Relaxed structures: Co3S4

Biaxial strain was applied to Co3S4 in the (001) plane. Positive strain is tensile. The atoms and the rest of the lattice relaxed, so that the only stress is the imposed one.

Co3S4 (Fd-3m), +0.75% biaxial strain in the (001) plane, relaxed in PBEsol (our DFT code):
{"group": "I4_1/amd", "origin": 2, "cell": {"a": 6.517, "c": 9.076}, "sites": [["Co", "4a", 0, 0.25, 0.875], ["Co", "8d", 0, 0, 0.5], ["S", "16h", 0, 0.0159, 0.255]]}

Co3S4 (Fd-3m), +1.5% biaxial strain in the (001) plane, relaxed in PBEsol (our DFT code):
{"group": "I4_1/amd", "origin": 2, "cell": {"a": 6.566, "c": 9.004}, "sites": [["Co", "4a", 0, 0.25, 0.875], ["Co", "8d", 0, 0, 0.5], ["S", "16h", 0, 0.018, 0.2531]]}

Co3S4 (Fd-3m), +2.25% biaxial strain in the (001) plane, relaxed in PBEsol (our DFT code):
{"group": "I4_1/amd", "origin": 2, "cell": {"a": 6.614, "c": 8.925}, "sites": [["Co", "4a", 0, 0.25, 0.875], ["Co", "8d", 0, 0, 0.5], ["S", "16h", 0, 0.0201, 0.2511]]}

Co3S4 (Fd-3m), +2.25% biaxial strain in the (001) plane, relaxed in r2SCAN (our DFT code):
{"group": "I4_1/amd", "origin": 2, "cell": {"a": 6.694, "c": 8.988}, "sites": [["Co", "4a", 0, 0.25, 0.875], ["Co", "8d", 0, 0, 0.5], ["S", "16h", 0, 0.0217, 0.2506]]}

Co3S4 (Fd-3m), +2.25% biaxial strain in the (001) plane, relaxed in RPBE (SIESTA):
{"group": "I4_1/amd", "origin": 2, "cell": {"a": 6.812, "c": 9.202}, "sites": [["Co", "4a", 0, 0.25, 0.875], ["Co", "8d", 0, 0, 0.5], ["S", "16h", 0, 0.0205, 0.2521]]}

Co3S4 (Fd-3m), +2.25% biaxial strain in the (001) plane, other dimensions held, relaxed in PBEsol (our DFT code):
{"group": "I4_1/amd", "origin": 2, "cell": {"a": 6.614, "c": 9.148}, "sites": [["Co", "4a", 0, 0.25, 0.875], ["Co", "8d", 0, 0, 0.5], ["S", "16h", 0, 0.0173, 0.2547]]}
